Crystal record: Sb2OSSe (C2/m)

The starting structure is a calculated one, made by putting other elements into a structure from the Materials Project or the Crystallography Open Database and relaxing it with the learned potential PET-OMat.

r2SCAN+D3(BJ): meta-GGA DFT (VASP), gave the structure
HSE06+D3(BJ): hybrid DFT (VASP), at the r2SCAN+D3(BJ) geometry

Computing times, on virtual CPUs of a shared Intel Xeon server
Method | k-points | One run
r2SCAN+D3(BJ) (VASP) | 7×7×3 | 5.7 min on 2 CPUs
MS-B86bl (VASP) | 7×7×3 | 9.5 min on 1 CPU
r2SCAN (VASP) | 7×7×3 | 12 min on 1 CPU
r2SCAN0 (VASP) | 4×4×2 | 4 min on 16 CPUs
HSE06+D3(BJ) (VASP) | 4×4×2 | 4.7 min on 16 CPUs
One run is the wall time to compute the 10-atom cell from scratch, at fixed geometry with those k-points, plus any analysis of its bands, orbitals and charges, which differs between methods.

Spin-orbit coupling is left out of the properties listed below, though the crystal holds Sb. The formation energy's elemental references include the S8 molecule.

The crystal is monoclinic (C2/m). Its primitive cell in extended XYZ format, in Å:
10
Lattice="5.6065 -2.0309 -0.0925 5.6065 2.0309 -0.0925 -2.278 0 10.0055" pbc="T T T"
O 2.707 0 0.644
O 6.228 0 9.177
S 2.823 0 4.069
S 6.112 0 5.751
Se 2.84 0 8.008
Se 6.095 0 1.812
Sb 0.394 0 3.862
Sb 8.54 0 5.958
Sb 0.283 0 8.631
Sb 8.652 0 1.189

Band gap (eV): r2SCAN+D3(BJ) gives 1.19, HSE06+D3(BJ) gives 1.57
Formation energy (eV/atom): r2SCAN+D3(BJ) gives −0.722
Volume per atom (Å³): r2SCAN+D3(BJ) gives 22.70
Bulk modulus (GPa): r2SCAN+D3(BJ) gives 30

In r2SCAN+D3(BJ) the valence edge is mainly Se p and O p. In Quantum ESPRESSO, rev-vdW-DF2 gives a band gap of 0.95 eV (while in VASP it gives 0.84 eV). r2SCAN0 typically makes a semiconductor's gap 0.7 eV too wide. The hybrid r2SCAN0 in the program VASP disagrees on the band gap, giving 2.37 eV.

At 0 K, rev-vdW-DF2 in the program VASP finds no imaginary vibration at the zone centre, though the machine-learned potential SevenNet-0+D3(BJ) finds a vibration that is very soft or unstable.